Relaxed structures: Ca5Mg4Al

One point defect at a time was put into Ca5Mg4Al: Al vacancy; Ca-on-Al antisite; Ca vacancy (site 1 of 3). The perfect cell has 40 atoms. Its lattice was held, and the atoms relaxed.

Ca5Mg4Al (P4/mmm), relaxed in r2SCAN+D3(BJ):
{"group": "P4/mmm", "cell": {"a": 3.869, "c": 19.584}, "sites": [["Al", "1d", 0.5, 0.5, 0.5], ["Ca", "1a", 0, 0, 0], ["Ca", "2g", 0, 0, 0.2064], ["Ca", "2g", 0, 0, 0.4111], ["Mg", "2h", 0.5, 0.5, 0.1028], ["Mg", "2h", 0.5, 0.5, 0.3098]]}

A neutral Al vacancy in Ca5Mg4Al (P4/mmm), 40-atom cell, relaxed in r2SCAN:
{"group": "I4/mmm", "cell": {"a": 7.802, "c": 39.471}, "sites": [["Al", "2a", 0, 0, 0], ["Al", "4c", 0, 0.5, 0], ["Ca", "8f", 0.25, 0.25, 0.25], ["Ca", "16m", 0.2475, 0.2475, 0.1465], ["Ca", "16m", 0.2496, 0.2496, 0.4562], ["Mg", "4e", 0, 0, 0.0937], ["Mg", "4e", 0, 0, 0.1986], ["Mg", "4e", 0, 0, 0.3031], ["Mg", "4e", 0, 0, 0.401], ["Mg", "8g", 0, 0.5, 0.0943], ["Mg", "8g", 0, 0.5, 0.1988]]}

A neutral Al vacancy in Ca5Mg4Al (P4/mmm), 40-atom cell, relaxed in PBEsol:
{"group": "I4/mmm", "cell": {"a": 7.706, "c": 39.049}, "sites": [["Al", "2a", 0, 0, 0], ["Al", "4c", 0, 0.5, 0], ["Ca", "8f", 0.25, 0.25, 0.25], ["Ca", "16m", 0.2476, 0.2476, 0.1466], ["Ca", "16m", 0.2488, 0.2488, 0.4562], ["Mg", "4e", 0, 0, 0.0935], ["Mg", "4e", 0, 0, 0.1987], ["Mg", "4e", 0, 0, 0.3029], ["Mg", "4e", 0, 0, 0.4011], ["Mg", "8g", 0, 0.5, 0.0943], ["Mg", "8g", 0, 0.5, 0.1988]]}

A neutral Al vacancy in Ca5Mg4Al (P4/mmm), 40-atom cell, relaxed in r2SCAN+D3(BJ):
{"group": "I4/mmm", "cell": {"a": 7.739, "c": 39.168}, "sites": [["Al", "2a", 0, 0, 0], ["Al", "4c", 0, 0.5, 0], ["Ca", "8f", 0.25, 0.25, 0.25], ["Ca", "16m", 0.2473, 0.2473, 0.1465], ["Ca", "16m", 0.2486, 0.2486, 0.4562], ["Mg", "4e", 0, 0, 0.0934], ["Mg", "4e", 0, 0, 0.1987], ["Mg", "4e", 0, 0, 0.3031], ["Mg", "4e", 0, 0, 0.4009], ["Mg", "8g", 0, 0.5, 0.0944], ["Mg", "8g", 0, 0.5, 0.1988]]}

A neutral Ca-on-Al antisite in Ca5Mg4Al (P4/mmm), 40-atom cell, relaxed in r2SCAN:
{"group": "I4/mmm", "cell": {"a": 7.802, "c": 39.471}, "sites": [["Al", "2a", 0, 0, 0], ["Al", "4c", 0, 0.5, 0], ["Ca", "2b", 0, 0, 0.5], ["Ca", "8f", 0.25, 0.25, 0.25], ["Ca", "16m", 0.2349, 0.2349, 0.0471], ["Ca", "16m", 0.247, 0.247, 0.3517], ["Mg", "4e", 0, 0, 0.1013], ["Mg", "4e", 0, 0, 0.1981], ["Mg", "4e", 0, 0, 0.3006], ["Mg", "4e", 0, 0, 0.4055], ["Mg", "8g", 0, 0.5, 0.0971], ["Mg", "8g", 0, 0.5, 0.1998]]}

A neutral Ca-on-Al antisite in Ca5Mg4Al (P4/mmm), 40-atom cell, relaxed in PBEsol:
{"group": "I4/mmm", "cell": {"a": 7.706, "c": 39.049}, "sites": [["Al", "2a", 0, 0, 0], ["Al", "4c", 0, 0.5, 0], ["Ca", "2b", 0, 0, 0.5], ["Ca", "8f", 0.25, 0.25, 0.25], ["Ca", "16m", 0.2352, 0.2352, 0.0471], ["Ca", "16m", 0.2472, 0.2472, 0.3516], ["Mg", "4e", 0, 0, 0.101], ["Mg", "4e", 0, 0, 0.1983], ["Mg", "4e", 0, 0, 0.3005], ["Mg", "4e", 0, 0, 0.4053], ["Mg", "8g", 0, 0.5, 0.097], ["Mg", "8g", 0, 0.5, 0.1998]]}

A neutral Ca-on-Al antisite in Ca5Mg4Al (P4/mmm), 40-atom cell, relaxed in r2SCAN+D3(BJ):
{"group": "I4/mmm", "cell": {"a": 7.739, "c": 39.168}, "sites": [["Al", "2a", 0, 0, 0], ["Al", "4c", 0, 0.5, 0], ["Ca", "2b", 0, 0, 0.5], ["Ca", "8f", 0.25, 0.25, 0.25], ["Ca", "16m", 0.2352, 0.2352, 0.0472], ["Ca", "16m", 0.2471, 0.2471, 0.3517], ["Mg", "4e", 0, 0, 0.1013], ["Mg", "4e", 0, 0, 0.1982], ["Mg", "4e", 0, 0, 0.3006], ["Mg", "4e", 0, 0, 0.4053], ["Mg", "8g", 0, 0.5, 0.0972], ["Mg", "8g", 0, 0.5, 0.1998]]}

A neutral Ca vacancy (site 1 of 3) in Ca5Mg4Al (P4/mmm), 40-atom cell, relaxed in r2SCAN:
{"group": "I4/mmm", "cell": {"a": 7.802, "c": 39.471}, "sites": [["Al", "8f", 0.25, 0.25, 0.25], ["Ca", "2b", 0, 0, 0.5], ["Ca", "4c", 0, 0.5, 0], ["Ca", "4e", 0, 0, 0.1086], ["Ca", "4e", 0, 0, 0.2037], ["Ca", "4e", 0, 0, 0.2923], ["Ca", "4e", 0, 0, 0.4055], ["Ca", "8g", 0, 0.5, 0.1002], ["Ca", "8g", 0, 0.5, 0.2051], ["Mg", "16m", 0.2129, 0.2129, 0.0462], ["Mg", "16m", 0.235, 0.235, 0.3463]]}

A neutral Ca vacancy (site 1 of 3) in Ca5Mg4Al (P4/mmm), 40-atom cell, relaxed in PBEsol:
{"group": "I4/mmm", "cell": {"a": 7.706, "c": 39.049}, "sites": [["Al", "8f", 0.25, 0.25, 0.25], ["Ca", "2b", 0, 0, 0.5], ["Ca", "4c", 0, 0.5, 0], ["Ca", "4e", 0, 0, 0.1083], ["Ca", "4e", 0, 0, 0.2038], ["Ca", "4e", 0, 0, 0.2925], ["Ca", "4e", 0, 0, 0.4051], ["Ca", "8g", 0, 0.5, 0.1004], ["Ca", "8g", 0, 0.5, 0.2051], ["Mg", "16m", 0.2152, 0.2152, 0.0464], ["Mg", "16m", 0.2364, 0.2364, 0.3462]]}

A neutral Ca vacancy (site 1 of 3) in Ca5Mg4Al (P4/mmm), 40-atom cell, relaxed in r2SCAN+D3(BJ):
{"group": "I4/mmm", "cell": {"a": 7.739, "c": 39.168}, "sites": [["Al", "8f", 0.25, 0.25, 0.25], ["Ca", "2b", 0, 0, 0.5], ["Ca", "4c", 0, 0.5, 0], ["Ca", "4e", 0, 0, 0.1086], ["Ca", "4e", 0, 0, 0.2036], ["Ca", "4e", 0, 0, 0.2925], ["Ca", "4e", 0, 0, 0.4056], ["Ca", "8g", 0, 0.5, 0.1003], ["Ca", "8g", 0, 0.5, 0.205], ["Mg", "16m", 0.2131, 0.2131, 0.0462], ["Mg", "16m", 0.2353, 0.2353, 0.3463]]}
